Crystal record: CdHg5S4Se2 (P1)

CdHg5S4Se2 was modelled from Hg3S2Se (C2; itself made from HgS by substitution) by replacing 16.7% of the Hg by Cd in an ordered pattern.

How was it computed?
The geometry is from rVV10 (our DFT code, 420 eV cutoff). Values from the hybrid HSE06+D3(BJ) (our DFT code) follow a separate relaxation.

Computing times, on virtual CPUs of a shared AMD EPYC server
Method | k-points | One run
rVV10 (our DFT code) | 6×4×6 | 2.1 min on 2 CPUs
r2SCAN+D3(BJ) (our DFT code) | 6×4×6 | 1.7 min on 2 CPUs
HISS+SOC (our DFT code) | 3×2×3 | 6.1 min on 6 CPUs
HSE06+D3(BJ) (our DFT code) | 4×2×4 | 1.7 min on 2 CPUs
HSE06+D3(BJ) (VASP) | 3×2×3 | not given
One run is the wall time to compute the 12-atom cell from scratch, at fixed geometry with those k-points, plus any analysis of its bands, orbitals and charges, which differs between methods. Semilocal runs correct the energies, forces and stresses of HSE06+D3(BJ) (our DFT code) for a coarse k-mesh, and a single run's time leaves them out.

Spin-orbit coupling is left out of the properties listed below, though the crystal holds Hg. The formation energy's elemental references include the S8 molecule. HSE06+D3(BJ) (our DFT code): In tests on layered crystals, this functional made a layer's own lattice about 1% too small, and put the layers about 3% too close. The HSE06+D3(BJ) k-mesh is coarse, which can put its gap about 0.05 eV off. The geometry comes from the rVV10 functional, which tends to make lattice constants too large, by up to about 3%.

Where are the atoms?
data_CdHg5S4Se2
_symmetry_space_group_name_H-M 'P1'
_symmetry_Int_Tables_number 1
_cell_length_a 4.202
_cell_length_b 7.483
_cell_length_c 10.482
_cell_angle_alpha 108.63
_cell_angle_beta 99.01
_cell_angle_gamma 91.58
loop_
_atom_site_label
_atom_site_fract_x
_atom_site_fract_y
_atom_site_fract_z
S1 0.592 0.0793 0.6617
S2 0.0917 0.584 0.6649
S3 0.9508 0.9041 0.3271
S4 0.4361 0.4132 0.3324
Se1 0.9843 0.4908 0.0019
Se2 0.4813 0.9919 0.0078
Cd1 0.4052 0.766 0.1753
Hg1 0.9332 0.2455 0.1723
Hg2 0.2752 0.2672 0.827
Hg3 0.7656 0.7586 0.8317
Hg4 0.5361 0.2507 0.4996
Hg5 0.0484 0.7487 0.4983

What does the calculation predict?
Property | Method and value
Band gap (eV) | rVV10 gives 0.79, HSE06+D3(BJ) gives 1.65
Formation energy (eV/atom) | rVV10 gives −0.252, HSE06+D3(BJ) gives −0.379
Volume per atom (Å³) | rVV10 gives 25.62, HSE06+D3(BJ) gives 23.45
Bulk modulus (GPa) | rVV10 gives 29

In rVV10 the gap is indirect; the valence edge is mainly Se p and S p. BEEF-vdW in the program VASP disagrees on the volume per atom, giving 27.81 Å³.

What is known of its stability?
At 0 K, rVV10 finds no imaginary vibration at the zone centre.